Magnetic moments of Gd3CoAu5 (R-3)

The starting structure is that of Y3MnAu5 (R-3), with Y replaced by Gd, and Mn replaced by Co.

VASP relaxed the atoms and the lattice in PBE+U, with PBE PAW potentials (Co, Gd, Au), a 520 eV cutoff, Gaussian smearing of 0.1 eV, U = 6 eV on Gd f and 4×4×4 k-points along the computed cell's own vectors. The spins are collinear and spin–orbit coupling is left out, so no moment has an orbital part. An atom's moment is the part within a sphere round it, so the atoms' moments needn't add up to the cell's. In a test, such moments on V to Ni lay typically 0.2 to 0.4 μB from measured ordered moments. In a test, a search of spin orders like the one below ended with antiparallel spins for three in four known antiferromagnets, and with parallel ones for seven in eight ferromagnets.

Computing times, on virtual CPUs of a shared Intel Xeon server
Method | k-points | Work | Runs | Total CPU time
PBE+U (VASP) | 4×4×4 | 1 cell of 18 atoms, relaxed | 7 | 49 h
A total includes any relaxation, mostly from another method's geometry, and further runs for band edges, spin states, other properties or references, whose cells and meshes can differ.

The PBE+U formation energy is against the pure elements, each relaxed by the same method, and has no fitted corrections. In a test on known compounds, such values lay typically 0.05 eV per atom from measured enthalpies, and over 0.18 in one case of ten. It doesn't show whether the crystal is stable against other compounds.

Property | Method and value
Net spin moment of the 18-atom cell | PBE+U gives 40.87 μB
Formation energy | PBE+U gives −0.599 eV/atom
Volume | PBE+U gives 21.55 Å³ per atom

In PBE+U the state given has antiparallel spins that don't cancel, and no gap or one of under 0.1 eV. Its spins started with sizes of 2.5 μB on Co and 7 μB on Gd. The crystal was first relaxed from a start with the spin of Gd opposed to those of the 3d metals, and two other patterns of signs were then tried at that geometry. The lower lay 90 meV per atom of Gd below the first state, so it was relaxed in its turn and is the one given. The first had parallel spins, with a net moment of 43.90 μB for this cell. An order that wasn't tried may lie lower. The relaxation kept the symmetry of the atoms and their starting spins. Any distortions of under 0.02 Å were then averaged out.

The crystal is trigonal, R-3 (No. 148, hexagonal axes), with a = 8.558 Å, c = 18.347 Å. These and the sites are of the conventional cell, and the computed one has 18 atoms.

Element | Site | Position | Spin moment in PBE+U (μB)
Co | 6c | 0, 0, 0.3520 | −1.71
Gd | 18f | 0.2743, 0.2897, 0.0996 | 6.95
Au | 3a | 0, 0, 0 | 0.01
Au | 3b | 0, 0, 1/2 | 0.01
Au | 6c | 0, 0, 0.2061 | −0.01
Au | 18f | 0.3888, 0.0066, 0.0607 | 0.00